Relaxed structures from a DFT study of interstitial C in BaTiO3 (P4mm)

They can include metastable forms and reference structures, such as a clean host or a free molecule. Learned potentials proposed many of the starting structures, and made any amorphous part.

A periodic cell (Ba26CO78Ti26, charge +3, atomic moments summing to 0.9 μB), relaxed in r2SCAN:
131
Lattice="11.9159 3.972 0 0 11.9159 -4.1134 3.972 0 12.3402" pbc="T T T"
Ti 9.893 9.932 -2.165
Ti 9.942 13.881 -2.158
Ti 1.958 9.785 -2.08
Ti 5.939 9.942 -2.144
O 1.954 7.967 -1.997
O 5.929 7.957 -2.006
O 7.921 9.922 -2.004
O 11.897 9.924 -2
O 3.911 9.994 -1.969
O 5.946 11.923 -2.007
O 9.907 11.896 -2.008
O 7.94 13.902 -2.003
O 11.874 13.906 -1.95
O 1.815 12.094 -1.788
Ba 4.062 4.064 -0.167
O 1.982 2.015 -0.127
Ba 11.855 7.973 -0.061
Ba 7.926 3.964 -0.045
Ba 7.904 7.936 -0.024
Ba 3.961 7.95 -0.026
Ba 3.983 11.901 0.027
Ba 7.91 11.888 -0.013
Ba 11.843 11.893 -0.003
O 5.97 1.987 0.09
O 9.96 5.936 0.129
O 1.972 5.988 0.089
O 5.955 5.962 0.118
O 1.942 9.932 0.128
O 5.936 9.916 0.123
O 9.906 9.9 0.134
O 9.842 13.828 0.192
Ti 2.333 2.364 1.609
Ti 6.049 1.988 1.931
Ti 1.911 6.062 1.928
Ti 5.845 5.946 1.965
Ti 9.76 5.913 2.027
Ti 1.938 9.943 1.983
Ti 5.907 9.896 1.969
Ti 9.868 9.88 1.977
O 4.045 2.013 2.062
O 5.969 3.973 2.104
O 9.927 3.969 2.143
O 2.017 4.072 2.077
O 7.962 5.946 2.112
O 3.981 5.96 2.096
O 1.987 7.941 2.121
O 5.955 7.924 2.12
O 9.999 7.876 2.129
O 3.964 9.911 2.108
O 7.954 9.873 2.121
O 11.927 9.927 2.105
O 5.939 11.884 2.117
Ti 9.813 13.799 2.054
O 13.867 15.857 2.144
O 9.896 11.868 2.152
O 7.908 13.862 2.157
O 11.901 13.85 2.157
O 12.14 5.792 2.312
C 1.302 1.272 2.898
O 1.746 1.724 4.057
Ba 7.888 3.931 4.132
Ba 3.97 3.971 4.143
Ba 3.95 7.932 4.102
Ba 7.906 7.921 4.112
Ba 11.887 7.945 4.147
Ba 3.958 11.875 4.114
Ba 7.904 11.862 4.103
Ba 11.89 11.895 4.11
O 5.939 1.97 4.249
O 5.933 5.937 4.241
O 9.914 5.927 4.234
O 5.935 9.901 4.238
O 9.916 9.892 4.24
O 13.889 9.913 4.236
O 9.907 13.863 4.219
O 13.893 13.885 4.245
Ba 11.665 3.756 4.352
Ti 5.895 1.946 6.097
Ti 5.911 5.924 6.091
Ti 9.86 5.932 6.106
Ti 5.916 9.882 6.069
Ti 9.894 9.89 6.077
Ti 13.869 9.933 6.066
Ti 9.895 13.858 6.069
Ti 13.867 13.884 6.075
O 3.913 1.946 6.175
O 5.931 3.96 6.23
O 3.952 5.928 6.229
O 11.901 5.92 6.249
O 7.927 5.955 6.23
O 5.935 7.944 6.241
O 9.913 7.935 6.231
O 13.876 7.856 6.171
O 3.963 9.927 6.243
O 7.925 9.918 6.234
O 11.907 9.903 6.229
O 5.943 11.916 6.198
O 9.912 11.911 6.229
O 13.892 11.887 6.23
O 11.913 13.888 6.219
O 9.87 3.956 6.277
Ti 13.819 5.929 6.397
Ba 3.951 3.961 8.212
Ba 7.914 3.955 8.203
Ba 3.946 7.922 8.195
Ba 7.913 7.934 8.208
Ba 11.87 7.957 8.232
Ba 7.961 11.868 8.169
Ba 11.906 11.897 8.19
Ba 15.875 15.865 8.204
O 5.915 1.974 8.303
Ba 11.854 3.927 8.259
O 13.867 5.939 8.269
O 5.932 5.964 8.335
O 9.917 5.97 8.33
O 13.881 9.895 8.342
O 9.897 9.927 8.357
O 5.924 9.99 8.432
O 13.895 13.901 8.353
Ti 5.943 1.919 10.158
Ti 5.916 5.876 10.176
Ti 9.909 5.977 10.161
O 3.929 1.983 10.299
O 7.938 1.984 10.296
O 5.945 4 10.298
O 9.928 3.98 10.309
O 13.888 3.978 10.338
Ti 13.888 5.948 10.298
O 7.937 5.979 10.316
O 11.921 5.962 10.331
O 13.884 7.915 10.335

A periodic cell (Ba26CO78Ti26, charge +2), relaxed in r2SCAN:
131
Lattice="11.9159 3.972 0 0 11.9159 -4.1134 3.972 0 12.3402" pbc="T T T"
O 5.972 13.889 -3.979
Ti 5.927 9.876 -2.176
Ti 9.899 9.921 -2.154
O 1.934 7.931 -2.054
Ti 1.964 9.936 -2.132
O 3.936 9.906 -2.059
Ti 9.91 13.905 -2.149
O 7.915 9.911 -1.964
O 11.894 9.914 -2.013
O 1.981 11.902 -2.002
O 5.946 11.883 -1.957
O 9.906 11.91 -1.993
O 7.926 13.894 -1.987
O 11.904 13.91 -2.005
Ba 3.804 7.79 -0.185
Ba 11.885 11.905 -0.05
Ba 3.955 3.944 -0.042
Ba 7.962 3.96 -0.027
Ba 11.886 3.995 0.003
Ba 7.964 7.93 -0.024
Ba 11.905 7.937 -0.018
O 5.752 9.622 0.037
Ba 3.971 11.899 -0.009
Ba 7.941 11.915 -0.029
O 1.979 1.988 0.133
O 1.936 5.923 0.127
O 5.944 5.899 0.058
O 9.915 5.965 0.131
O 1.989 9.91 0.087
O 9.926 9.937 0.143
O 9.914 13.896 0.113
C 5.493 9.251 1.324
O 5.786 7.981 1.783
Ti 5.944 5.863 1.892
O 4.31 9.792 1.916
Ti 1.857 9.911 1.938
Ti 5.953 1.942 1.974
Ti 1.983 1.99 1.969
Ti 2.005 5.942 1.967
Ti 9.933 5.975 1.974
Ti 10.012 9.951 1.98
Ti 9.848 13.913 1.95
O 3.976 1.979 2.118
O 1.974 3.961 2.129
O 5.943 3.989 2.087
O 9.895 3.984 2.118
O 3.952 5.936 2.092
O 7.887 6.014 2.1
O 11.902 5.954 2.116
O 2.015 7.953 2.099
O 9.927 7.952 2.128
O 11.922 9.94 2.137
O 2.084 11.854 2.111
O 9.955 11.944 2.129
O 6.004 12.104 2.128
O 11.95 13.909 2.087
O 8.034 9.989 2.209
Ti 6.287 10.385 2.609
Ba 3.952 3.985 4.077
Ba 7.935 4.001 4.071
Ba 11.896 3.982 4.076
Ba 3.971 7.949 4.095
Ba 11.916 7.935 4.105
Ba 11.931 11.921 4.11
O 1.998 1.963 4.235
O 5.958 2.032 4.213
O 5.943 6.025 4.207
O 9.925 5.959 4.234
Ba 7.99 7.923 4.15
O 13.9 9.935 4.226
Ba 3.924 11.982 4.167
O 13.963 13.901 4.198
O 9.945 9.943 4.262
Ba 8.075 12.051 4.265
O 9.961 13.919 4.25
O 5.961 9.909 4.369
Ti 5.918 2.123 6.055
Ti 9.922 5.941 6.088
Ti 5.936 6.013 6.066
Ti 13.893 5.97 6.069
Ti 9.95 9.927 6.096
Ti 13.896 9.934 6.065
Ti 9.97 13.942 6.106
Ti 13.921 13.9 6.066
O 3.986 2.017 6.228
O 7.969 2.033 6.226
O 5.96 4.015 6.215
O 9.955 3.972 6.215
O 11.946 5.928 6.218
O 3.964 5.963 6.212
O 7.949 5.958 6.21
O 9.943 7.935 6.23
O 13.902 7.93 6.213
O 11.928 9.926 6.236
O 9.946 11.919 6.249
O 13.908 11.917 6.214
O 11.943 13.903 6.22
O 5.957 7.938 6.268
O 3.972 9.936 6.256
O 7.951 9.932 6.27
Ti 5.966 9.966 6.289
O 5.962 11.916 6.261
Ba 3.943 3.984 8.203
Ba 7.947 3.992 8.21
Ba 11.924 3.973 8.2
Ba 3.939 7.937 8.219
Ba 7.945 7.911 8.202
Ba 11.916 7.929 8.196
Ba 7.955 11.934 8.234
Ba 11.92 11.909 8.207
O 5.926 5.936 8.318
O 9.945 5.921 8.322
O 13.904 5.955 8.349
O 5.936 9.939 8.311
O 9.932 9.916 8.346
O 5.962 2.008 8.367
O 13.878 9.923 8.352
O 13.891 13.899 8.353
Ti 5.905 5.922 10.141
Ti 5.943 2.011 10.199
Ti 9.932 5.951 10.176
Ti 13.881 5.967 10.198
O 3.968 1.98 10.342
O 5.93 3.966 10.343
O 9.949 3.952 10.343
O 13.908 3.969 10.33
O 7.921 5.912 10.288
O 11.92 5.949 10.335
O 9.917 7.892 10.274
O 13.891 7.939 10.345
O 7.953 1.997 10.355

A periodic cell (Ba12CO36Ti12, charge -2), relaxed in r2SCAN:
61
Lattice="-3.972 -7.944 -4.1134 3.972 -7.944 4.1134 -7.944 3.972 4.1134" pbc="T T T"
O -2.022 -7.951 -2.004
O -7.984 -5.984 -1.964
Ti -6.038 -5.989 -2.01
O -4.017 -5.978 -1.997
O -2.018 -3.992 -2.006
O -0.988 -13.937 -0.484
O -5.864 -9.973 0.017
Ba -3.982 -7.982 0.008
Ba -0.06 -7.973 -0.003
Ba -7.989 -3.987 0.022
Ba -4.001 -3.981 0.023
Ba -0.057 -4.019 -0.004
Ba 0.02 -11.783 0.075
O -2.008 -9.958 0.103
O -9.921 -6.013 0.137
O -5.993 -5.99 0.133
O -2.06 -5.985 0.067
O -6.008 -2.004 0.102
O -1.997 -2.018 0.079
Ba 0.03 -0.194 0.064
Ti -6.05 -9.961 1.927
Ti 1.948 -9.941 2.043
Ti -9.95 -6.05 2.029
Ti -5.97 -5.995 1.991
Ti -1.977 -5.995 1.952
O -0.101 -5.995 1.989
Ti -10.018 -2.028 1.964
Ti -2.077 -9.991 2.054
O -3.982 -9.947 2.111
O 0.004 -9.93 2.134
O -5.999 -7.987 2.113
O 1.963 -7.976 2.08
O -2.034 -7.949 2.113
O -7.969 -5.978 2.135
O -4.046 -5.999 2.102
O -6.005 -4.007 2.107
O -2.035 -4.032 2.105
O 1.974 -3.998 2.084
O -7.997 -2.008 2.078
Ti -6.03 -2.024 2.075
O -3.989 -2.034 2.107
Ti -2.034 -1.992 2.056
O 0.01 -2.05 2.093
O -5.989 -0.019 2.108
O -2.01 -11.872 2.192
O -2.007 -0.105 2.17
Ba -4.005 -7.981 4.108
Ba -0.073 -8.022 4.127
Ba -3.999 -4.037 4.072
Ba -0.049 -3.984 4.107
O -6.039 -2.017 4.067
Ba -4.01 -0.022 4.094
O -6.021 -9.958 4.204
O -5.954 -5.966 4.244
O -2.001 -5.992 4.226
C 1.808 -5.993 4.239
O -3.877 -2.039 5.776
Ti -2.024 -5.992 6.082
Ti -5.972 -2.045 6.148
O -3.969 -5.996 6.237
O -2 -4.013 6.225

A periodic cell (Ba26CO78Ti26, charge -2), relaxed in r2SCAN:
131
Lattice="11.9159 3.972 0 0 11.9159 -4.1134 3.972 0 12.3402" pbc="T T T"
O 5.999 13.871 -3.997
Ti 1.996 9.929 -2.16
Ti 5.995 9.92 -2.188
Ti 9.972 9.924 -2.191
Ti 9.932 13.903 -2.168
O 1.982 7.958 -2.05
O 5.983 7.949 -2.037
O 3.989 9.939 -2.025
O 7.923 9.932 -2.025
O 1.984 11.888 -2.013
O 5.976 11.914 -2.01
O 9.911 11.929 -2.028
O 7.95 13.909 -2.001
O 11.905 13.904 -2.023
O 2.972 5.957 -0.48
Ba 4.042 3.805 0.015
Ba 7.936 3.983 -0.039
Ba 7.942 7.931 -0.042
Ba 11.878 7.895 -0.034
Ba 4.048 8.106 0.006
Ba 3.969 11.912 -0.034
Ba 7.96 11.906 -0.037
Ba 11.883 11.951 -0.043
O 1.999 1.975 0.096
O 9.921 5.944 0.117
C 1.786 5.956 0.11
O 5.939 5.96 0.096
O 1.996 9.929 0.1
O 9.937 9.924 0.111
O 5.999 9.955 0.128
O 9.922 13.916 0.105
Ti 5.907 5.953 1.943
Ti 9.925 13.904 1.948
Ti 1.973 2.004 1.985
Ti 5.977 1.952 1.977
Ti 9.904 5.943 1.969
Ti 1.983 9.899 1.979
Ti 5.979 9.948 1.985
Ti 9.932 9.92 1.96
O 4 1.959 2.106
O 5.957 3.97 2.096
O 9.918 3.97 2.105
O 11.91 5.94 2.102
Ti 1.935 5.952 2.084
O 3.962 5.959 2.115
O 7.945 5.959 2.097
O 5.961 7.949 2.099
O 9.925 7.945 2.102
O 7.953 9.931 2.12
O 3.997 9.955 2.113
O 5.978 11.92 2.112
O 9.933 11.92 2.095
O 7.952 13.897 2.094
O 11.911 13.919 2.098
O 1.987 3.889 2.155
O 1.992 8.026 2.157
O 11.89 9.929 2.162
Ba 3.985 3.979 4.097
Ba 7.925 3.994 4.085
Ba 11.923 3.965 4.079
Ba 3.988 7.935 4.101
Ba 7.931 7.92 4.087
Ba 11.909 7.922 4.101
Ba 3.975 11.926 4.082
Ba 7.952 11.923 4.088
Ba 11.919 11.926 4.098
O 2.007 1.964 4.205
O 5.971 1.97 4.206
O 5.956 5.96 4.24
O 9.936 5.954 4.214
O 5.966 9.94 4.207
O 9.926 9.932 4.215
O 9.939 13.898 4.207
O 13.913 13.925 4.221
O 13.887 9.932 4.251
Ti 9.938 13.902 6.049
Ti 5.958 1.987 6.061
Ti 13.9 5.939 6.059
Ti 9.931 5.95 6.091
Ti 5.963 9.944 6.065
Ti 9.936 9.929 6.058
Ti 13.91 9.922 6.105
Ti 13.909 13.907 6.069
O 3.998 1.987 6.204
O 5.966 3.951 6.199
O 9.933 3.969 6.208
O 13.913 4.001 6.217
O 3.957 5.96 6.196
Ti 5.955 5.966 6.156
O 7.974 5.96 6.213
O 11.946 5.961 6.167
O 13.912 7.943 6.213
O 5.964 7.965 6.199
O 9.937 7.95 6.202
O 3.983 9.932 6.211
O 7.948 9.939 6.205
O 11.903 9.931 6.205
O 5.966 11.909 6.208
O 9.944 11.914 6.204
O 13.909 11.929 6.215
O 11.93 13.901 6.205
Ba 3.987 3.978 8.191
Ba 7.931 3.964 8.172
Ba 11.931 3.971 8.179
O 5.922 5.957 8.177
O 10.076 5.956 8.225
Ba 3.988 7.939 8.194
Ba 11.931 7.943 8.179
Ba 7.936 7.953 8.17
Ba 7.941 11.909 8.199
Ba 11.929 11.916 8.186
O 5.966 1.979 8.328
O 13.918 5.959 8.318
O 5.964 9.934 8.319
O 9.935 9.937 8.312
O 13.862 9.932 8.278
O 13.899 13.914 8.325
O 8.091 5.957 9.914
Ti 9.889 5.957 10.098
Ti 5.943 2.004 10.186
Ti 5.963 5.963 10.233
Ti 13.872 5.953 10.167
O 15.803 9.935 10.198
O 3.991 1.981 10.327
O 7.971 1.97 10.319
O 5.958 3.957 10.291
O 9.956 3.957 10.306
O 13.915 3.97 10.325
O 11.972 5.951 10.318
O 13.892 7.947 10.311
Ba 3.982 0.006 12.313

A periodic cell (Ba12CO36Ti12, charge -2), relaxed in r2SCAN:
61
Lattice="-3.972 -7.944 -4.1134 3.972 -7.944 4.1134 -7.944 3.972 4.1134" pbc="T T T"
Ba -4.056 -7.927 -3.955
O -1.966 -11.957 -2.006
O -3.992 -9.926 -1.995
O -1.987 -7.958 -2.011
O -3.987 -5.96 -1.981
O -7.944 -5.926 -2.037
Ti -1.991 -5.933 -2.031
O -1.988 -3.94 -1.969
Ti -5.983 -5.951 -1.897
Ba -3.822 -11.905 -0.027
O -5.956 -9.809 -0.035
O -5.97 -5.977 -0.014
O -1.991 -5.948 0.04
O -5.948 -1.969 0.017
O -1.987 -1.972 -0.017
Ba -0.005 -11.903 0.087
O -1.967 -9.933 0.105
Ba -7.944 -7.939 0.072
Ba -3.933 -7.927 0.083
Ba -0.028 -7.937 0.065
Ba -3.967 -3.975 0.087
Ba -0.016 -3.993 0.073
Ba -7.838 -3.941 0.131
O -9.939 -6.072 0.171
Ti -9.908 -5.942 2.022
O -1.967 -11.936 2.093
Ti -5.945 -9.97 2.125
O -3.965 -9.951 2.094
Ti -1.988 -9.923 2.09
O 0.005 -9.93 2.105
O -1.993 -7.956 2.071
O -5.972 -7.941 2.143
O 1.954 -7.949 2.058
O -7.949 -5.965 2.105
O -3.999 -5.967 2.082
O -0.019 -5.957 2.081
O -5.961 -3.987 2.098
O -1.999 -3.955 2.128
O -7.945 -1.976 2.117
O -3.986 -1.981 2.093
O -5.966 -0.006 2.142
O -2.032 0.015 2.085
Ti 2.001 -9.928 2.232
Ti -5.95 -5.992 2.21
Ti -1.955 -5.965 2.161
Ti 2.037 -5.971 2.181
Ti -1.978 -1.979 2.245
Ti -5.946 -1.943 2.16
C -5.969 -11.92 2.665
O -1.986 -6.07 4.048
O -5.976 -5.968 4.077
O 1.992 -5.978 4.076
Ba -4.103 -3.985 4.082
O -5.963 -1.986 4.079
Ba -3.957 -7.955 4.179
Ba -0.012 -7.956 4.189
O -5.969 -9.805 4.297
O -1.972 -3.968 5.437
O -4.002 -5.938 6.177
Ti -1.981 -5.911 6.209
O -3.989 -2.023 6.178

A periodic cell (Ba26CO78Ti26, charge -2), relaxed in r2SCAN:
131
Lattice="11.9159 3.972 0 0 11.9159 -4.1134 3.972 0 12.3402" pbc="T T T"
Ti 2 9.913 -2.082
Ti 9.943 9.915 -2.08
Ti 9.932 13.881 -2.056
Ti 5.98 9.927 -2.012
O 1.994 11.92 -1.965
O 1.999 7.923 -1.912
O 5.972 7.93 -1.937
O 3.987 9.93 -1.935
O 7.976 9.922 -1.939
O 11.925 9.928 -1.946
O 5.992 11.909 -1.917
O 9.936 11.921 -1.933
O 7.963 13.905 -1.939
O 11.919 13.905 -1.939
Ba 4.003 3.962 0.043
Ba 7.938 3.958 0.047
Ba 11.933 7.935 0.036
Ba 3.995 7.951 0.042
Ba 7.943 7.952 0.045
Ba 11.931 11.905 0.029
Ba 11.838 3.966 0.142
O 5.978 9.918 0.132
Ba 4.006 11.918 0.055
Ba 7.931 11.916 0.055
O 5.974 1.988 0.194
O 1.998 2.098 0.206
O 2.004 5.944 0.182
O 5.969 5.934 0.161
O 9.931 5.96 0.171
O 1.983 9.922 0.156
O 9.965 9.916 0.154
O 9.954 13.911 0.15
Ti 2.006 1.987 2.026
Ti 2.003 5.936 2.021
Ti 5.968 5.982 2.019
Ti 9.928 5.959 2.034
Ti 1.98 9.913 2
Ti 9.952 9.924 2.001
Ti 9.953 13.921 2.009
Ti 5.981 2.009 2.114
O 5.972 7.909 2.107
O 3.965 9.931 2.127
Ti 5.962 9.939 2.137
O 7.994 9.929 2.131
O 9.981 11.912 2.131
O 7.984 13.906 2.127
O 11.93 13.904 2.142
O 3.976 1.99 2.18
O 2 3.997 2.209
O 5.974 3.974 2.176
O 9.919 3.984 2.197
O 3.991 5.957 2.172
O 7.956 5.965 2.171
O 11.911 5.964 2.174
O 1.997 7.949 2.165
O 9.947 7.944 2.17
O 11.944 9.923 2.161
O 5.971 11.918 2.157
Ba 3.865 11.919 4.047
Ba 11.931 3.981 4.147
Ba 11.925 7.955 4.15
O 5.969 9.802 4.087
Ba 8.073 11.919 4.05
O 5.971 1.996 4.234
Ba 4.002 3.97 4.165
Ba 7.934 3.972 4.165
Ba 3.98 7.954 4.152
Ba 7.95 7.958 4.153
Ba 11.939 11.923 4.151
O 1.975 2.001 4.275
O 5.969 5.99 4.272
O 9.936 5.97 4.288
O 9.973 9.93 4.278
O 13.913 9.944 4.3
O 9.967 13.902 4.264
O 13.888 13.905 4.279
O 5.969 11.921 5.452
Ti 5.963 5.978 6.131
Ti 9.936 5.974 6.135
Ti 13.902 5.974 6.119
Ti 9.923 9.939 6.146
Ti 13.901 9.937 6.144
Ti 9.941 13.9 6.146
Ti 13.919 13.905 6.142
O 3.952 1.993 6.242
O 5.97 4.011 6.224
O 13.876 3.978 6.244
O 3.968 9.947 6.227
Ti 5.964 9.94 6.18
O 7.977 9.946 6.228
Ti 5.972 2.005 6.256
O 9.951 3.975 6.274
O 3.981 5.967 6.287
O 7.961 5.968 6.283
O 11.909 5.974 6.273
O 5.972 7.938 6.3
O 9.94 7.95 6.287
O 13.907 7.951 6.281
O 11.944 9.934 6.287
O 9.959 11.915 6.271
O 13.917 11.927 6.294
O 11.925 13.902 6.278
C 5.973 11.917 6.772
O 5.969 2.118 8.196
Ba 3.985 3.973 8.264
Ba 7.959 3.974 8.267
Ba 11.92 3.972 8.264
Ba 3.979 7.939 8.274
Ba 7.971 7.953 8.278
Ba 11.919 7.955 8.27
Ba 11.916 11.92 8.279
O 5.974 5.959 8.398
O 9.945 5.958 8.398
O 13.882 5.962 8.393
O 5.966 9.819 8.435
O 9.951 9.928 8.423
O 13.912 9.933 8.409
Ba 8.063 11.918 8.376
O 13.906 13.901 8.414
O 3.961 1.973 10.345
Ti 5.981 1.975 10.289
O 7.969 1.971 10.334
Ti 5.986 5.943 10.251
Ti 13.934 5.949 10.258
Ti 9.961 5.958 10.255
O 5.968 3.988 10.409
O 9.937 3.966 10.392
O 13.892 3.977 10.392
O 7.955 5.956 10.394
O 11.908 5.958 10.398
O 13.915 7.942 10.399

A periodic cell (Ba12CO36Ti12, charge -2), relaxed in r2SCAN:
61
Lattice="-3.972 -7.944 -4.1134 3.972 -7.944 4.1134 -7.944 3.972 4.1134" pbc="T T T"
O -4.013 -5.94 -2.079
Ti -2.082 -5.944 -2.137
O -2.027 -7.917 -2.03
Ti -6.046 -5.954 -2.023
O -2.014 -3.96 -2.024
Ba -3.947 -8.099 -0.082
C -6.203 -5.956 -0.053
Ba -3.955 -3.787 -0.066
Ba -0.061 -11.92 -0.022
Ba -0.058 -7.917 -0.009
Ba -0.043 -3.977 -0.015
Ba -8.01 -3.907 -0.011
O -1.989 -1.978 0.037
O -5.974 -9.92 0.094
O -2.022 -9.919 0.071
O -9.948 -5.938 0.076
O -2.082 -5.945 0.101
O -5.995 -1.973 0.122
O -4.95 -5.947 0.484
Ti -1.999 -1.951 1.935
O -2.007 -11.837 2.013
Ti -6.016 -9.914 1.963
Ti -2.029 -9.948 1.958
Ti -9.905 -5.97 1.955
Ti -2.098 -5.947 1.981
Ti -6.013 -2.009 2.037
O -2.004 -0.057 1.991
O -5.983 -11.895 2.115
O -7.935 -9.916 2.067
O -3.995 -9.912 2.091
O -0.027 -9.89 2.073
O 1.969 -7.954 2.057
O -5.982 -7.943 2.121
O -1.994 -7.925 2.097
Ti -5.964 -5.961 2.065
O -0.014 -5.957 2.066
Ti 1.889 -5.956 2.071
O -5.991 -3.966 2.116
O -1.994 -3.965 2.087
O 1.951 -3.954 2.05
O -7.982 -1.979 2.109
O -3.992 -1.982 2.081
O -0.041 -2.004 2.056
O -5.994 0.026 2.117
O -8.049 -5.947 2.166
O -3.859 -5.95 2.491
O 1.946 -5.951 3.992
Ba -3.986 -7.98 4.119
Ba -0.044 -7.944 4.097
Ba 3.931 -7.927 4.087
Ba -0.034 -3.965 4.081
Ba -3.992 -3.918 4.109
O -6.004 -1.996 4.143
Ba -4.048 -0.051 4.092
O -6.008 -9.899 4.219
O -6.031 -5.956 4.203
O -1.931 -5.941 4.263
Ti -2.016 -5.96 6.088
Ti -5.985 -5.93 6.064
O -4.01 -5.945 6.177
O -0.034 -5.947 6.152

A periodic cell (Ba26CO78Ti26, charge -2), relaxed in r2SCAN:
131
Lattice="11.9159 3.972 0 0 11.9159 -4.1134 3.972 0 12.3402" pbc="T T T"
Ti 2.034 9.922 -2.154
Ti 9.876 9.942 -2.077
Ti 9.975 13.912 -2.133
O 0.055 5.949 -1.997
O 1.976 7.938 -2.017
O 5.973 7.941 -1.998
Ti 5.966 9.914 -2.041
O 1.976 11.933 -2.018
O 5.963 11.927 -2.003
O 9.958 11.938 -2.01
O 7.938 13.915 -2.017
O 11.899 13.913 -2.002
O 3.888 9.929 -1.943
O 8.102 9.921 -1.658
Ba 3.981 3.972 -0.044
Ba 7.948 3.981 -0.034
Ba 3.965 7.925 -0.026
Ba 7.972 7.917 0.009
Ba 11.908 7.947 -0.017
Ba 3.97 11.919 -0.031
Ba 7.976 11.935 0.005
Ba 11.909 11.91 -0.016
O 1.983 2.004 0.109
O 5.958 1.993 0.094
O 9.94 5.932 0.098
O 2.006 5.952 0.105
O 5.958 5.957 0.108
O 1.968 9.929 0.115
O 5.904 9.931 0.099
O 10.037 9.93 0.138
O 9.931 13.915 0.092
Ti 5.968 1.958 1.946
Ti 1.989 1.981 1.952
Ti 1.975 5.944 1.953
Ti 5.949 5.935 1.954
Ti 9.935 5.949 1.982
Ti 1.993 9.919 1.955
Ti 5.957 9.92 1.954
Ti 9.933 9.931 2.044
Ti 9.939 13.925 1.969
O 3.974 1.992 2.093
O 1.997 3.981 2.109
O 5.953 3.982 2.101
O 9.939 3.974 2.093
O 3.984 5.962 2.107
O 7.939 5.952 2.1
O 11.923 5.965 2.102
O 1.995 7.948 2.104
O 9.937 7.921 2.073
O 5.952 7.953 2.099
O 3.96 9.931 2.101
O 7.919 9.931 2.055
O 11.967 9.93 2.114
O 5.949 11.918 2.096
O 9.934 11.938 2.075
O 11.92 13.904 2.104
O 9.918 9.929 4.022
Ba 3.964 3.976 4.08
Ba 7.944 3.969 4.072
Ba 11.913 3.971 4.083
Ba 3.961 7.937 4.081
Ba 7.947 7.943 4.061
Ba 11.897 7.952 4.08
Ba 3.977 11.924 4.071
Ba 7.954 11.915 4.059
Ba 11.899 11.909 4.076
O 1.997 1.987 4.202
O 5.95 1.99 4.214
O 9.922 5.918 4.151
O 5.949 5.958 4.215
O 5.937 9.927 4.192
O 13.915 9.93 4.236
O 9.919 13.948 4.161
O 13.91 13.908 4.203
Ti 13.907 5.941 6.044
Ti 9.903 5.984 6.032
Ti 5.955 9.933 6.048
Ti 9.919 13.878 6.033
Ti 13.915 13.934 6.049
Ti 5.96 1.992 6.059
Ti 5.921 5.958 6.062
O 9.938 7.864 6.086
O 7.917 9.925 6.117
Ti 9.88 9.923 6.126
Ti 13.845 9.937 6.084
O 9.941 11.997 6.096
O 1.998 0.003 6.203
O 3.971 1.987 6.205
O 7.927 1.992 6.209
O 5.947 3.969 6.208
O 9.93 3.953 6.186
O 7.943 5.94 6.194
O 11.934 5.924 6.178
O 3.983 5.956 6.225
O 5.954 7.941 6.204
O 13.908 7.937 6.211
O 3.974 9.923 6.198
O 11.915 9.929 6.167
O 5.963 11.909 6.202
O 13.909 11.916 6.211
O 11.93 13.938 6.177
C 9.733 9.925 8.133
Ba 3.95 3.986 8.203
Ba 7.943 3.978 8.183
Ba 11.91 3.968 8.187
Ba 11.99 7.789 8.162
Ba 3.96 7.94 8.206
Ba 7.904 7.902 8.191
Ba 3.982 11.909 8.2
Ba 7.912 11.951 8.186
Ba 12.002 12.079 8.16
O 5.952 1.991 8.322
O 5.948 5.94 8.326
O 13.935 5.925 8.344
O 9.934 5.959 8.313
O 5.963 9.927 8.32
O 13.932 13.931 8.333
O 13.871 9.928 8.375
O 10.929 9.939 8.707
Ti 5.949 2.001 10.165
Ti 5.915 5.962 10.183
Ti 9.909 5.952 10.171
Ti 13.908 5.968 10.211
O 3.996 1.969 10.336
O 7.943 1.999 10.309
O 5.968 3.959 10.326
O 9.937 4.004 10.318
O 13.928 3.953 10.327
O 11.944 5.944 10.321
O 7.962 5.961 10.318
O 13.941 7.903 10.335
